Relaxed structures: MgCdSe2

In MgCdSe2, a fraction x of the Se atoms was replaced by S. Every composition used one cell of 8 atoms with 4 of these sites, and the atoms and the lattice relaxed.

MgCdSe2 (Pc), relaxed in r2SCAN (our DFT code):
{"group": "Pc", "cell": {"a": 4.07, "b": 7.67, "c": 7.447, "beta": 114.66}, "sites": [["Cd", "2a", 0.3063, 0.4117, 0.5887], ["Mg", "2a", 0.9909, 0.1226, 0.0002], ["Se", "2a", 0.3144, 0.1088, 0.7645], ["Se", "2a", 0.9004, 0.3838, 0.2027]]}

MgCdSe2 (Pc), relaxed in PBEsol (our DFT code):
{"group": "Pc", "cell": {"a": 4.022, "b": 7.558, "c": 7.467, "beta": 115.01}, "sites": [["Cd", "2a", 0.2779, 0.41, 0.5864], ["Mg", "2a", 0.0219, 0.1312, 0.0021], ["Se", "2a", 0.3373, 0.1063, 0.7649], ["Se", "2a", 0.8749, 0.3822, 0.2028]]}

MgCdSe2 (Pc), relaxed in optPBE-vdW (VASP):
{"group": "Pc", "cell": {"a": 4.111, "b": 7.736, "c": 7.536, "beta": 114.48}, "sites": [["Cd", "2a", 0.3008, 0.4108, 0.588], ["Mg", "2a", 0.9949, 0.1219, 0], ["Se", "2a", 0.3201, 0.1061, 0.7667], ["Se", "2a", 0.8962, 0.3808, 0.2015]]}

Mg2Cd2Se3S (P1), relaxed in r2SCAN (our DFT code) (doubtful: two programs disagree under PBEsol):
8
Lattice="4.0159 -0.0313 0.0071 -0.0589 7.5554 -0.0154 -3.0889 0.0106 6.6895" pbc="T T T"
Cd 0.924 4.44 0.629
Se 2.937 2.815 1.349
Se 0.43 6.778 1.757
Mg -1.587 6.695 3.374
Cd -0.658 3.06 3.946
Se 1.392 4.643 4.712
S -1.106 0.825 5.118
Mg 0.89 0.884 6.591

Mg2Cd2Se3S (P1), relaxed in PBEsol (our DFT code) (doubtful: two programs disagree under PBEsol):
8
Lattice="3.9617 -0.02 -0.0338 -0.0376 7.4307 -0.0179 -3.1155 -0.0006 6.7286" pbc="T T T"
Cd 0.786 4.389 0.602
Se 2.778 2.76 1.314
Se 0.536 6.7 1.762
Mg -1.428 6.494 3.416
Cd -0.805 2.985 3.933
Se 1.213 4.585 4.699
S -1.045 0.789 5.135
Mg -3.016 0.958 6.633

Mg2Cd2Se3S (P1), relaxed in optPBE-vdW (VASP):
8
Lattice="4.0517 -0.0294 0.0102 -0.0554 7.6199 -0.0169 -3.1114 0.0079 6.7689" pbc="T T T"
Cd 0.914 4.484 0.635
Se 2.954 2.814 1.358
Se 0.458 6.86 1.792
Mg -1.574 6.758 3.415
Cd -0.678 3.08 3.987
Se 1.396 4.707 4.763
S -1.099 0.811 5.193
Mg 0.917 0.88 6.665

MgCdSeS (Pc), relaxed in r2SCAN (our DFT code):
{"group": "Pc", "cell": {"a": 3.987, "b": 7.59, "c": 7.261, "beta": 114.97}, "sites": [["Cd", "2a", 0.3215, 0.4159, 0.5807], ["Mg", "2a", 0.9777, 0.1313, 0.0118], ["S", "2a", 0.9185, 0.393, 0.199], ["Se", "2a", 0.2944, 0.1161, 0.7647]]}

MgCdSeS (Pc), relaxed in PBEsol (our DFT code):
{"group": "Pc", "cell": {"a": 3.954, "b": 7.519, "c": 7.234, "beta": 114.86}, "sites": [["Cd", "2a", 0.3063, 0.4162, 0.5794], ["Mg", "2a", 0.9933, 0.1358, 0.0126], ["S", "2a", 0.9042, 0.3937, 0.2001], ["Se", "2a", 0.3082, 0.1153, 0.764]]}

MgCdSeS (Pc), relaxed in optPBE-vdW (VASP):
{"group": "Pc", "cell": {"a": 4.027, "b": 7.644, "c": 7.345, "beta": 114.78}, "sites": [["Cd", "2a", 0.3154, 0.4137, 0.5793], ["Mg", "2a", 0.9816, 0.1318, 0.012], ["S", "2a", 0.9142, 0.3914, 0.1974], ["Se", "2a", 0.3008, 0.1125, 0.7674]]}

Mg2Cd2SeS3 (P1), relaxed in r2SCAN (our DFT code):
8
Lattice="3.9343 -0.0391 0.0075 -0.0733 7.4633 -0.0152 -3.0255 0.0169 6.5183" pbc="T T T"
Cd 0.983 4.359 0.554
S 2.948 2.848 1.291
Se 0.336 6.646 1.718
Mg 2.281 6.51 3.371
Cd -0.577 3.051 3.788
S 1.432 4.509 4.568
S -1.157 0.863 4.995
Mg 0.786 0.942 6.498

Mg2Cd2SeS3 (P1), relaxed in PBEsol (our DFT code):
8
Lattice="3.8996 -0.0373 0.0022 -0.0701 7.3832 -0.0118 -3.0076 0.0186 6.5072" pbc="T T T"
Cd 0.907 4.313 0.546
S 2.854 2.818 1.292
Se 0.401 6.589 1.715
Mg -1.567 6.442 3.369
Cd -0.636 3.017 3.77
S 1.351 4.459 4.565
S -1.097 0.851 4.981
Mg 0.833 0.971 6.484

Mg2Cd2SeS3 (P1), relaxed in optPBE-vdW (VASP):
8
Lattice="3.9687 -0.0379 0.0118 -0.0712 7.5146 -0.0174 -3.0451 0.0142 6.5928" pbc="T T T"
Cd 0.975 4.402 0.556
S 2.966 2.85 1.298
Se 0.362 6.72 1.754
Mg 2.324 6.554 3.416
Cd -0.597 3.058 3.822
S 1.439 4.555 4.614
S -1.148 0.844 5.069
Mg 0.812 0.944 6.571

MgCdS2 (Pc), relaxed in r2SCAN (our DFT code):
{"group": "Pc", "cell": {"a": 3.88, "b": 7.351, "c": 7.11, "beta": 114.71}, "sites": [["Cd", "2a", 0.3136, 0.4083, 0.5872], ["Mg", "2a", 0.9856, 0.1208, 0.0025], ["S", "2a", 0.3082, 0.1088, 0.7664], ["S", "2a", 0.9046, 0.3848, 0.2]]}

MgCdS2 (Pc), relaxed in PBEsol (our DFT code):
{"group": "Pc", "cell": {"a": 3.843, "b": 7.265, "c": 7.106, "beta": 114.87}, "sites": [["Cd", "2a", 0.2932, 0.4078, 0.5855], ["Mg", "2a", 0.0071, 0.1264, 0.0036], ["S", "2a", 0.3252, 0.1075, 0.7661], ["S", "2a", 0.8864, 0.3844, 0.2008]]}

MgCdS2 (Pc), relaxed in optPBE-vdW (VASP):
{"group": "Pc", "cell": {"a": 3.91, "b": 7.401, "c": 7.179, "beta": 114.6}, "sites": [["Cd", "2a", 0.3085, 0.4069, 0.5864], ["Mg", "2a", 0.9891, 0.1202, 0.0024], ["S", "2a", 0.3134, 0.1056, 0.7687], ["S", "2a", 0.9011, 0.3822, 0.1986]]}
